Relaxed structures: K4AgAuBi2

Biaxial strain was applied to K4AgAuBi2 in the (100) plane. Positive strain is tensile. Indices refer to the conventional cell of the ordered crystal (C2/m). The atoms and the rest of the lattice relaxed, so that the only stress is the imposed one.

K4AgAuBi2 (C2/m), relaxed in r2SCAN (VASP):
{"group": "C2/m", "cell": {"a": 8.216, "b": 10.661, "c": 6.471, "beta": 90.59}, "sites": [["Ag", "2b", 0, 0.5, 0], ["Au", "2d", 0, 0.5, 0.5], ["Bi", "4i", 0.2264, 0, 0.2482], ["K", "8j", 0.1633, 0.1716, 0.745]]}

K4AgAuBi2 (C2/m), relaxed in PBEsol (VASP):
{"group": "C2/m", "cell": {"a": 8.121, "b": 10.626, "c": 6.382, "beta": 90.53}, "sites": [["Ag", "2b", 0, 0.5, 0], ["Au", "2d", 0, 0.5, 0.5], ["Bi", "4i", 0.2241, 0, 0.2481], ["K", "8j", 0.1641, 0.1727, 0.7456]]}

K4AgAuBi2 (C2/m), relaxed in PBE+D3(BJ) (CP2K):
{"group": "C2/m", "cell": {"a": 8.169, "b": 10.532, "c": 6.355, "beta": 90.8}, "sites": [["Ag", "2b", 0, 0.5, 0], ["Au", "2d", 0, 0.5, 0.5], ["Bi", "4i", 0.217, 0, 0.2467], ["K", "8j", 0.1625, 0.1753, 0.745]]}

K4AgAuBi2 (C2/m), -1% biaxial strain in the (100) plane, relaxed in r2SCAN (VASP):
{"group": "C2/m", "cell": {"a": 8.286, "b": 10.555, "c": 6.405, "beta": 90.64}, "sites": [["Ag", "2b", 0, 0.5, 0], ["Au", "2d", 0, 0.5, 0.5], ["Bi", "4i", 0.2269, 0, 0.2481], ["K", "8j", 0.1595, 0.1724, 0.745]]}

K4AgAuBi2 (C2/m), -1% biaxial strain in the (100) plane, relaxed in PBE (GPAW):
{"group": "C2/m", "cell": {"a": 8.316, "b": 10.682, "c": 6.518, "beta": 90.55}, "sites": [["Ag", "2b", 0, 0.5, 0], ["Au", "2d", 0, 0.5, 0.5], ["Bi", "4i", 0.2267, 0, 0.2483], ["K", "8j", 0.1608, 0.1734, 0.7457]]}

K4AgAuBi2 (C2/m), -1% biaxial strain in the (100) plane, relaxed in PBEsol (VASP):
{"group": "C2/m", "cell": {"a": 8.19, "b": 10.519, "c": 6.316, "beta": 90.58}, "sites": [["Ag", "2b", 0, 0.5, 0], ["Au", "2d", 0, 0.5, 0.5], ["Bi", "4i", 0.2246, 0, 0.248], ["K", "8j", 0.1604, 0.1735, 0.7456]]}

K4AgAuBi2 (C2/m), -1% biaxial strain in the (100) plane, relaxed in PBE+D3(BJ) (CP2K):
{"group": "C2/m", "cell": {"a": 8.234, "b": 10.427, "c": 6.293, "beta": 90.84}, "sites": [["Ag", "2b", 0, 0.5, 0], ["Au", "2d", 0, 0.5, 0.5], ["Bi", "4i", 0.2177, 0, 0.2466], ["K", "8j", 0.1587, 0.176, 0.7449]]}

K4AgAuBi2 (C2/m), -0.5% biaxial strain in the (100) plane, relaxed in r2SCAN (VASP):
{"group": "C2/m", "cell": {"a": 8.252, "b": 10.609, "c": 6.437, "beta": 90.62}, "sites": [["Ag", "2b", 0, 0.5, 0], ["Au", "2d", 0, 0.5, 0.5], ["Bi", "4i", 0.2267, 0, 0.2481], ["K", "8j", 0.1614, 0.172, 0.745]]}

K4AgAuBi2 (C2/m), -0.5% biaxial strain in the (100) plane, relaxed in PBE (GPAW):
{"group": "C2/m", "cell": {"a": 8.282, "b": 10.736, "c": 6.551, "beta": 90.53}, "sites": [["Ag", "2b", 0, 0.5, 0], ["Au", "2d", 0, 0.5, 0.5], ["Bi", "4i", 0.2264, 0, 0.2484], ["K", "8j", 0.1625, 0.1731, 0.7457]]}

K4AgAuBi2 (C2/m), -0.5% biaxial strain in the (100) plane, relaxed in PBEsol (VASP):
{"group": "C2/m", "cell": {"a": 8.156, "b": 10.572, "c": 6.348, "beta": 90.55}, "sites": [["Ag", "2b", 0, 0.5, 0], ["Au", "2d", 0, 0.5, 0.5], ["Bi", "4i", 0.2244, 0, 0.2481], ["K", "8j", 0.1622, 0.1731, 0.7456]]}

K4AgAuBi2 (C2/m), -0.5% biaxial strain in the (100) plane, relaxed in PBE+D3(BJ) (CP2K):
{"group": "C2/m", "cell": {"a": 8.2, "b": 10.479, "c": 6.325, "beta": 90.82}, "sites": [["Ag", "2b", 0, 0.5, 0], ["Au", "2d", 0, 0.5, 0.5], ["Bi", "4i", 0.2173, 0, 0.2467], ["K", "8j", 0.1606, 0.1756, 0.7449]]}

K4AgAuBi2 (C2/m), +0.5% biaxial strain in the (100) plane, relaxed in r2SCAN (VASP):
{"group": "C2/m", "cell": {"a": 8.184, "b": 10.715, "c": 6.502, "beta": 90.56}, "sites": [["Ag", "2b", 0, 0.5, 0], ["Au", "2d", 0, 0.5, 0.5], ["Bi", "4i", 0.2262, 0, 0.2484], ["K", "8j", 0.1651, 0.1712, 0.745]]}

K4AgAuBi2 (C2/m), +0.5% biaxial strain in the (100) plane, relaxed in PBE (GPAW):
{"group": "C2/m", "cell": {"a": 8.216, "b": 10.844, "c": 6.617, "beta": 90.47}, "sites": [["Ag", "2b", 0, 0.5, 0], ["Au", "2d", 0, 0.5, 0.5], ["Bi", "4i", 0.226, 0, 0.2486], ["K", "8j", 0.1658, 0.1724, 0.7457]]}

K4AgAuBi2 (C2/m), +0.5% biaxial strain in the (100) plane, relaxed in PBEsol (VASP):
{"group": "C2/m", "cell": {"a": 8.09, "b": 10.679, "c": 6.412, "beta": 90.49}, "sites": [["Ag", "2b", 0, 0.5, 0], ["Au", "2d", 0, 0.5, 0.5], ["Bi", "4i", 0.2238, 0, 0.2483], ["K", "8j", 0.1659, 0.1723, 0.7457]]}

K4AgAuBi2 (C2/m), +0.5% biaxial strain in the (100) plane, relaxed in PBE+D3(BJ) (CP2K):
{"group": "C2/m", "cell": {"a": 8.134, "b": 10.585, "c": 6.388, "beta": 90.77}, "sites": [["Ag", "2b", 0, 0.5, 0], ["Au", "2d", 0, 0.5, 0.5], ["Bi", "4i", 0.2167, 0, 0.2468], ["K", "8j", 0.1641, 0.175, 0.745]]}

K4AgAuBi2 (C2/m), +1% biaxial strain in the (100) plane, relaxed in r2SCAN (VASP):
{"group": "C2/m", "cell": {"a": 8.151, "b": 10.768, "c": 6.534, "beta": 90.54}, "sites": [["Ag", "2b", 0, 0.5, 0], ["Au", "2d", 0, 0.5, 0.5], ["Bi", "4i", 0.226, 0, 0.2484], ["K", "8j", 0.167, 0.1708, 0.745]]}

K4AgAuBi2 (C2/m), +1% biaxial strain in the (100) plane, relaxed in PBE (GPAW):
{"group": "C2/m", "cell": {"a": 8.183, "b": 10.898, "c": 6.65, "beta": 90.45}, "sites": [["Ag", "2b", 0, 0.5, 0], ["Au", "2d", 0, 0.5, 0.5], ["Bi", "4i", 0.2258, 0, 0.2487], ["K", "8j", 0.1676, 0.1721, 0.7457]]}

K4AgAuBi2 (C2/m), +1% biaxial strain in the (100) plane, relaxed in PBEsol (VASP):
{"group": "C2/m", "cell": {"a": 8.057, "b": 10.732, "c": 6.444, "beta": 90.47}, "sites": [["Ag", "2b", 0, 0.5, 0], ["Au", "2d", 0, 0.5, 0.5], ["Bi", "4i", 0.2236, 0, 0.2484], ["K", "8j", 0.1678, 0.1719, 0.7457]]}

K4AgAuBi2 (C2/m), +1% biaxial strain in the (100) plane, relaxed in PBE+D3(BJ) (CP2K):
{"group": "C2/m", "cell": {"a": 8.101, "b": 10.637, "c": 6.42, "beta": 90.76}, "sites": [["Ag", "2b", 0, 0.5, 0], ["Au", "2d", 0, 0.5, 0.5], ["Bi", "4i", 0.2165, 0, 0.2469], ["K", "8j", 0.1659, 0.1747, 0.7451]]}

K4AgAuBi2 (C2/m), +1% biaxial strain in the (100) plane, other dimensions held, relaxed in r2SCAN (VASP):
{"group": "C2/m", "cell": {"a": 8.218, "b": 10.768, "c": 6.534, "beta": 90.59}, "sites": [["Ag", "2b", 0, 0.5, 0], ["Au", "2d", 0, 0.5, 0.5], ["Bi", "4i", 0.2276, 0, 0.2484], ["K", "8j", 0.1654, 0.1709, 0.745]]}

K4AgAuBi2 (C2/m), +1% biaxial strain in the (100) plane, other dimensions held, relaxed in PBE (GPAW):
{"group": "C2/m", "cell": {"a": 8.249, "b": 10.898, "c": 6.65, "beta": 90.51}, "sites": [["Ag", "2b", 0, 0.5, 0], ["Au", "2d", 0, 0.5, 0.5], ["Bi", "4i", 0.2275, 0, 0.2487], ["K", "8j", 0.1662, 0.1721, 0.7457]]}

K4AgAuBi2 (C2/m), +1% biaxial strain in the (100) plane, other dimensions held, relaxed in PBEsol (VASP):
{"group": "C2/m", "cell": {"a": 8.123, "b": 10.732, "c": 6.444, "beta": 90.54}, "sites": [["Ag", "2b", 0, 0.5, 0], ["Au", "2d", 0, 0.5, 0.5], ["Bi", "4i", 0.2253, 0, 0.2483], ["K", "8j", 0.1663, 0.1719, 0.7456]]}

K4AgAuBi2 (C2/m), +1% biaxial strain in the (100) plane, other dimensions held, relaxed in PBE+D3(BJ) (CP2K):
{"group": "C2/m", "cell": {"a": 8.169, "b": 10.637, "c": 6.42, "beta": 90.8}, "sites": [["Ag", "2b", 0, 0.5, 0], ["Au", "2d", 0, 0.5, 0.5], ["Bi", "4i", 0.2181, 0, 0.2469], ["K", "8j", 0.1643, 0.1746, 0.745]]}
